Computed properties of In4AlN5 (C2/m)

The starting structure is that of InN (Fm-3m), with 1/5 of the In replaced by Al in one ordered arrangement.

Method
Structure relaxed by PBEsol in the program Quantum ESPRESSO. Relaxed separately: the machine-learned potential PET-OMat-S.

Computing times, on virtual CPUs of a shared server
Method | k-points | One run
PBEsol (Quantum ESPRESSO) | 9×9×9 | 2.1 min on 16 CPUs
PET-OMat-S | n/a | under 1 s on 1 CPU
One run is the wall time to compute the 10-atom cell from scratch, at fixed geometry with those k-points, plus any analysis of its bands, orbitals and charges, which differs between methods.

Structure
data_In4AlN5
_symmetry_space_group_name_H-M 'C2/m'
_symmetry_Int_Tables_number 12
_cell_length_a 10.657
_cell_length_b 3.2
_cell_length_c 7.886
_cell_angle_alpha 90
_cell_angle_beta 119.51
_cell_angle_gamma 90
loop_
_atom_site_label
_atom_site_fract_x
_atom_site_fract_y
_atom_site_fract_z
N1 0.4091 0 0.5881
N2 0.1893 0 0.7823
N3 0 0 0
Al1 0 0 0.5
In1 0.4002 0 0.1054
In2 0.2008 0 0.305

Al has 6 N at 2.15 Å; In has 6 N at 2.24 to 2.43 Å.

Properties
Property | PBEsol | PET-OMat-S
Band gap (eV) | 0.52 | n/a
Formation energy (eV/atom) | −0.083 | 0.044
Volume per atom (Å³) | 11.70 | 12.18
Bulk modulus (GPa) | n/a | 167
Harmonic-mean electron mass (m_e) | 0.113 | n/a
Harmonic-mean hole mass (m_e) | 0.50 | n/a
Shear modulus (GPa) | n/a | 95
Debye temperature from elasticity (K) | n/a | 509
Highest TO phonon at Γ (cm⁻¹) | 581 | 564

In PBEsol the gap is indirect; the valence edge is mainly N p; the conduction edge is mainly N s and In s.

Stability
At 0 K, PBEsol finds no imaginary vibration at the zone centre.